Relaxed structures: B4P2AsSb

Hydrostatic pressure was applied to B4P2AsSb. The atoms and the lattice relaxed at each pressure.

B4P2AsSb (Amm2), relaxed in SCAN+rVV10 (VASP):
{"group": "Amm2", "cell": {"a": 3.361, "b": 6.737, "c": 9.585}, "sites": [["As", "2a", 0, 0, 0.999], ["B", "2b", 0.5, 0, 0.1309], ["B", "2b", 0.5, 0, 0.6435], ["B", "4d", 0, 0.2388, 0.8631], ["P", "4e", 0.5, 0.2459, 0.7502], ["Sb", "2a", 0, 0, 0.5001]]}

B4P2AsSb (Amm2), at 2.5 GPa, relaxed in SCAN+rVV10 (VASP):
{"group": "Amm2", "cell": {"a": 3.342, "b": 6.7, "c": 9.533}, "sites": [["As", "2a", 0, 0, 0.9991], ["B", "2b", 0.5, 0, 0.1311], ["B", "2b", 0.5, 0, 0.6435], ["B", "4d", 0, 0.239, 0.863], ["P", "4e", 0.5, 0.2458, 0.7502], ["Sb", "2a", 0, 0, 0.5]]}

B4P2AsSb (Amm2), at 5 GPa, relaxed in SCAN+rVV10 (VASP):
{"group": "Amm2", "cell": {"a": 3.325, "b": 6.665, "c": 9.483}, "sites": [["As", "2a", 0, 0, 0.9991], ["B", "2b", 0.5, 0, 0.1313], ["B", "2b", 0.5, 0, 0.6436], ["B", "4d", 0, 0.2389, 0.8628], ["P", "4e", 0.5, 0.2459, 0.7502], ["Sb", "2a", 0, 0, 0.4999]]}

B4P2AsSb (Amm2), at 10 GPa, relaxed in r2SCAN (VASP):
{"group": "Amm2", "cell": {"a": 3.301, "b": 6.614, "c": 9.408}, "sites": [["As", "2a", 0, 0, 0.9985], ["B", "2b", 0.5, 0, 0.1306], ["B", "2b", 0.5, 0, 0.6443], ["B", "4d", 0, 0.2398, 0.8628], ["P", "4e", 0.5, 0.2476, 0.7501], ["Sb", "2a", 0, 0, 0.5007]]}

B4P2AsSb (Amm2), at 10 GPa, relaxed in PBEsol (Quantum ESPRESSO):
{"group": "Amm2", "cell": {"a": 3.289, "b": 6.59, "c": 9.364}, "sites": [["As", "2a", 0, 0, 0.9986], ["B", "2b", 0.5, 0, 0.1306], ["B", "2b", 0.5, 0, 0.6443], ["B", "4d", 0, 0.2398, 0.8628], ["P", "4e", 0.5, 0.2483, 0.7501], ["Sb", "2a", 0, 0, 0.5006]]}

B4P2AsSb (Amm2), at 10 GPa, relaxed in SCAN+rVV10 (VASP):
{"group": "Amm2", "cell": {"a": 3.294, "b": 6.601, "c": 9.392}, "sites": [["As", "2a", 0, 0, 0.999], ["B", "2b", 0.5, 0, 0.1314], ["B", "2b", 0.5, 0, 0.6441], ["B", "4d", 0, 0.239, 0.8625], ["P", "4e", 0.5, 0.2466, 0.7502], ["Sb", "2a", 0, 0, 0.5001]]}
